Relaxed structures: K5Cl4I

Hydrostatic pressure was applied to K5Cl4I. The atoms and the lattice relaxed at each pressure.

K5Cl4I (R-3m), relaxed in vdW-DF-cx (SIESTA):
{"group": "R-3m", "cell": {"a": 4.562, "c": 56.047}, "sites": [["Cl", "6c", 0, 0, 0.1983], ["Cl", "6c", 0, 0, 0.4049], ["I", "3a", 0, 0, 0], ["K", "3b", 0, 0, 0.5], ["K", "6c", 0, 0, 0.1033], ["K", "6c", 0, 0, 0.2935]]}

K5Cl4I (R-3m), at 1 GPa, relaxed in PBEsol (VASP):
{"group": "R-3m", "cell": {"a": 4.44, "c": 54.64}, "sites": [["Cl", "6c", 0, 0, 0.1983], ["Cl", "6c", 0, 0, 0.4051], ["I", "3a", 0, 0, 0], ["K", "3b", 0, 0, 0.5], ["K", "6c", 0, 0, 0.1034], ["K", "6c", 0, 0, 0.2932]]}

K5Cl4I (R-3m), at 1 GPa, relaxed in vdW-DF-cx (SIESTA):
{"group": "R-3m", "cell": {"a": 4.483, "c": 54.954}, "sites": [["Cl", "6c", 0, 0, 0.1983], ["Cl", "6c", 0, 0, 0.4051], ["I", "3a", 0, 0, 0], ["K", "3b", 0, 0, 0.5], ["K", "6c", 0, 0, 0.1034], ["K", "6c", 0, 0, 0.2933]]}

K5Cl4I (R-3m), at 2 GPa, relaxed in PBEsol (VASP):
{"group": "R-3m", "cell": {"a": 4.38, "c": 53.842}, "sites": [["Cl", "6c", 0, 0, 0.1983], ["Cl", "6c", 0, 0, 0.4052], ["I", "3a", 0, 0, 0], ["K", "3b", 0, 0, 0.5], ["K", "6c", 0, 0, 0.1035], ["K", "6c", 0, 0, 0.2931]]}

K5Cl4I (R-3m), at 2 GPa, relaxed in vdW-DF-cx (SIESTA):
{"group": "R-3m", "cell": {"a": 4.423, "c": 54.053}, "sites": [["Cl", "6c", 0, 0, 0.1982], ["Cl", "6c", 0, 0, 0.4052], ["I", "3a", 0, 0, 0], ["K", "3b", 0, 0, 0.5], ["K", "6c", 0, 0, 0.1035], ["K", "6c", 0, 0, 0.2931]]}

K5Cl4I (R-3m), at 4 GPa, relaxed in PBEsol (VASP):
{"group": "R-3m", "cell": {"a": 4.294, "c": 52.505}, "sites": [["Cl", "6c", 0, 0, 0.1982], ["Cl", "6c", 0, 0, 0.4053], ["I", "3a", 0, 0, 0], ["K", "3b", 0, 0, 0.5], ["K", "6c", 0, 0, 0.1036], ["K", "6c", 0, 0, 0.2929]]}

K5Cl4I (R-3m), at 4 GPa, relaxed in vdW-DF-cx (SIESTA):
{"group": "R-3m", "cell": {"a": 4.336, "c": 52.542}, "sites": [["Cl", "6c", 0, 0, 0.1982], ["Cl", "6c", 0, 0, 0.4054], ["I", "3a", 0, 0, 0], ["K", "3b", 0, 0, 0.5], ["K", "6c", 0, 0, 0.1036], ["K", "6c", 0, 0, 0.2928]]}
